Relaxed structures: Sc2AlGaO6

In Sc2AlGaO6 at 15 GPa, every Sc atom was replaced by B, In or Nd. Each began in the structure of Sc2AlGaO6, and the atoms and the lattice relaxed at 15 GPa within its symmetry.

B2AlGaO6 (R-3), at 15 GPa, relaxed in PBE (VASP):
{"group": "R-3", "cell": {"a": 4.493, "c": 13.669}, "sites": [["Al", "3a", 0, 0, 0], ["B", "6c", 0, 0, 0.252], ["Ga", "3b", 0, 0, 0.5], ["O", "18f", 0.0109, 0.6998, 0.748]]}

In2AlGaO6 (R-3), at 15 GPa, relaxed in PBE (VASP):
{"group": "R-3", "cell": {"a": 5.211, "c": 12.768}, "sites": [["Al", "3a", 0, 0, 0], ["Ga", "3b", 0, 0, 0.5], ["In", "6c", 0, 0, 0.2375], ["O", "18f", 0.0126, 0.6118, 0.7502]]}

Nd2AlGaO6 (R-3), at 15 GPa, spin-polarized, relaxed in PBE (VASP):
{"group": "R-3", "cell": {"a": 5.331, "c": 12.799}, "sites": [["Al", "3a", 0, 0, 0], ["Ga", "3b", 0, 0, 0.5], ["Nd", "6c", 0, 0, 0.2498], ["O", "18f", 0.0078, 0.4419, 0.7487]]}
